Relaxed structures: Cd2SnO4

Films of Cd2SnO4 were cut with (010) or (110) faces. Each has the bulk's composition, and bare surfaces. The in-plane lattice was held at the bulk's, and all atoms relaxed.

The (010) surface of Cd2SnO4 (Pbam), 9.9 Å film, relaxed in HSE06 (our DFT code):
14
Lattice="3.1943 0 0 0 5.5668 0 0 0 21.8024" pbc="T T F"
O 1.597 4.466 6.624
Cd 0 3.114 6.868
O 0 1.199 7.73
Sn 1.597 0.007 8.314
O 0 4.38 9.031
O 1.597 0.968 10.142
Cd 0 2.566 10.336
Cd 0 5.349 11.467
O 1.597 3.751 11.66
O 0 1.597 12.771
Sn 1.597 2.791 13.488
O 0 3.982 14.073
Cd 0 0.331 14.934
O 1.597 1.683 15.179

The (010) surface of Cd2SnO4 (Pbam), 9.9 Å film, relaxed in PBEsol (our DFT code):
14
Lattice="3.1993 0 0 0 5.5711 0 0 0 21.8024" pbc="T T F"
O 1.6 4.486 6.603
Cd 0 3.131 6.908
O 0 1.216 7.753
Sn 1.6 0.007 8.323
O 0 4.368 9.038
O 1.6 0.954 10.17
Cd 0 2.55 10.33
Cd 0 5.336 11.472
O 1.6 3.74 11.632
O 0 1.583 12.764
Sn 1.6 2.793 13.479
O 0 4.002 14.049
Cd 0 0.346 14.894
O 1.6 1.701 15.199

The (010) surface of Cd2SnO4 (Pbam), 9.9 Å film, relaxed in r2SCAN (our DFT code):
14
Lattice="3.1998 0 0 0 5.5876 0 0 0 21.8024" pbc="T T F"
O 1.6 4.508 6.617
Cd 0 3.14 6.894
O 0 1.224 7.772
Sn 1.6 0.008 8.329
O 0 4.387 9.031
O 1.6 0.944 10.172
Cd 0 2.552 10.322
Cd 0 5.346 11.48
O 1.6 3.737 11.631
O 0 1.593 12.771
Sn 1.6 2.801 13.473
O 0 4.018 14.03
Cd 0 0.346 14.908
O 1.6 1.715 15.185

The (010) surface of Cd2SnO4 (Pbam), 9.9 Å film, relaxed in r2SCAN+rVV10 (our DFT code):
14
Lattice="3.1909 0 0 0 5.5761 0 0 0 21.8024" pbc="T T F"
O 1.595 4.514 6.627
Cd 0 3.14 6.91
O 0 1.236 7.808
Sn 1.595 0.007 8.347
O 0 4.371 9.037
O 1.595 0.926 10.192
Cd 0 2.534 10.313
Cd 0 5.322 11.489
O 1.595 3.714 11.611
O 0 1.583 12.765
Sn 1.595 2.795 13.455
O 0 4.024 13.994
Cd 0 0.352 14.892
O 1.595 1.726 15.175

The (010) surface of Cd2SnO4 (Pbam), 9.9 Å film, relaxed in LDA (CP2K):
14
Lattice="3.1721 0 0 0 5.531 0 0 0 21.8024" pbc="T T F"
O 1.586 4.473 6.64
Cd 0 3.101 6.915
O 0 1.21 7.808
Sn 1.586 0.005 8.353
O 0 4.344 9.041
O 1.586 0.931 10.183
Cd 0 2.529 10.301
Cd 0 5.294 11.501
O 1.586 3.696 11.619
O 0 1.578 12.761
Sn 1.586 2.771 13.449
O 0 3.976 13.994
Cd 0 0.335 14.888
O 1.586 1.708 15.162

The (110) surface of Cd2SnO4 (Pbam), 9.7 Å film, relaxed in HSE06 (our DFT code):
28
Lattice="3.1943 0 0 0 11.4202 0 0 0 21.5907" pbc="T T F"
Cd 0 5.87 6.718
O 1.597 1.467 6.864
O 0 9.338 7.062
Cd 0 0.108 7.175
O 0 3.87 7.196
O 1.597 6.906 7.564
Sn 1.597 2.956 8.169
Sn 1.597 8.823 8.252
O 1.597 10.698 9.002
O 0 2.121 9.308
O 1.597 4.468 9.634
O 0 8.179 9.555
Cd 0 5.976 9.796
Cd 0 11.395 10.361
Cd 0 3.241 11.229
Cd 0 8.66 11.795
O 0 6.458 12.036
O 1.597 10.169 11.957
O 0 1.095 12.282
O 1.597 3.938 12.589
Sn 1.597 5.814 13.339
Sn 1.597 0.261 13.421
O 1.597 7.731 14.026
Cd 0 3.108 14.415
O 0 10.767 14.395
O 0 5.299 14.529
O 1.597 1.749 14.727
Cd 0 8.766 14.872

The (110) surface of Cd2SnO4 (Pbam), 9.7 Å film, relaxed in PBEsol (our DFT code):
28
Lattice="3.1993 0 0 0 11.385 0 0 0 21.5907" pbc="T T F"
O 1.6 1.416 6.816
Cd 0 5.815 6.785
O 0 3.792 7.127
O 0 9.268 7.065
Cd 0 0.075 7.212
O 1.6 6.83 7.68
Sn 1.6 2.902 8.147
Sn 1.6 8.79 8.291
O 1.6 10.691 9.009
O 0 2.069 9.3
O 1.6 4.42 9.628
O 0 8.167 9.605
Cd 0 5.952 9.772
Cd 0 11.349 10.397
Cd 0 3.242 11.194
Cd 0 8.64 11.819
O 0 6.424 11.986
O 1.6 10.172 11.963
O 0 1.137 12.29
O 1.6 3.901 12.581
Sn 1.6 5.801 13.3
Sn 1.6 0.305 13.444
O 1.6 7.761 13.911
Cd 0 3.132 14.378
O 0 5.324 14.526
O 0 10.799 14.463
O 1.6 1.79 14.775
Cd 0 8.777 14.805

The (110) surface of Cd2SnO4 (Pbam), 9.7 Å film, relaxed in r2SCAN (our DFT code):
28
Lattice="3.1998 0 0 0 11.3974 0 0 0 21.5907" pbc="T T F"
Cd 0 5.871 6.731
O 1.6 1.447 6.822
O 0 9.25 7.064
Cd 0 0.082 7.203
O 0 3.857 7.19
O 1.6 6.822 7.721
Sn 1.6 2.919 8.158
Sn 1.6 8.797 8.293
O 1.6 10.701 8.973
O 0 2.068 9.287
O 0 8.198 9.607
O 1.6 4.404 9.663
Cd 0 5.959 9.751
Cd 0 11.363 10.386
Cd 0 3.244 11.204
Cd 0 8.648 11.84
O 1.6 10.204 11.927
O 0 6.409 11.984
O 0 1.142 12.304
O 1.6 3.906 12.618
Sn 1.6 5.81 13.297
Sn 1.6 0.291 13.433
O 1.6 7.785 13.869
Cd 0 3.128 14.388
O 0 10.75 14.401
O 0 5.357 14.527
O 1.6 1.762 14.768
Cd 0 8.736 14.859

The (110) surface of Cd2SnO4 (Pbam), 9.7 Å film, relaxed in r2SCAN+rVV10 (our DFT code):
28
Lattice="3.1909 0 0 0 11.3394 0 0 0 21.5907" pbc="T T F"
Cd 0 5.865 6.733
O 1.595 1.443 6.813
O 0 9.172 7.07
Cd 0 0.076 7.212
O 0 3.854 7.208
O 1.595 6.762 7.788
Sn 1.595 2.9 8.163
Sn 1.595 8.751 8.316
O 1.595 10.661 8.96
O 0 2.041 9.283
O 0 8.174 9.629
O 1.595 4.361 9.686
Cd 0 5.925 9.739
Cd 0 11.305 10.391
Cd 0 3.228 11.199
Cd 0 8.608 11.852
O 1.595 10.172 11.905
O 0 6.359 11.962
O 0 1.153 12.308
O 1.595 3.872 12.63
Sn 1.595 5.782 13.275
Sn 1.595 0.294 13.428
O 1.595 7.771 13.802
Cd 0 3.117 14.379
O 0 10.679 14.382
O 0 5.361 14.521
O 1.595 1.75 14.778
Cd 0 8.668 14.857

The (110) surface of Cd2SnO4 (Pbam), 9.7 Å film, relaxed in LDA (CP2K):
28
Lattice="3.1721 0 0 0 11.3206 0 0 0 21.5907" pbc="T T F"
Cd 0 5.782 6.81
O 1.586 1.406 6.852
O 0 9.166 7.097
Cd 0 0.045 7.204
O 0 3.763 7.188
O 1.586 6.76 7.77
Sn 1.586 2.868 8.175
Sn 1.586 8.716 8.318
O 1.586 10.606 8.989
O 0 2.048 9.314
O 0 8.115 9.617
O 1.586 4.353 9.661
Cd 0 5.895 9.786
Cd 0 11.293 10.372
Cd 0 3.216 11.218
Cd 0 8.614 11.804
O 1.586 10.156 11.93
O 0 6.394 11.973
O 0 1.141 12.277
O 1.586 3.903 12.602
Sn 1.586 5.793 13.273
Sn 1.586 0.321 13.416
O 1.586 7.749 13.82
Cd 0 3.144 14.387
O 0 10.746 14.403
O 0 5.343 14.494
O 1.586 1.782 14.739
Cd 0 8.727 14.781
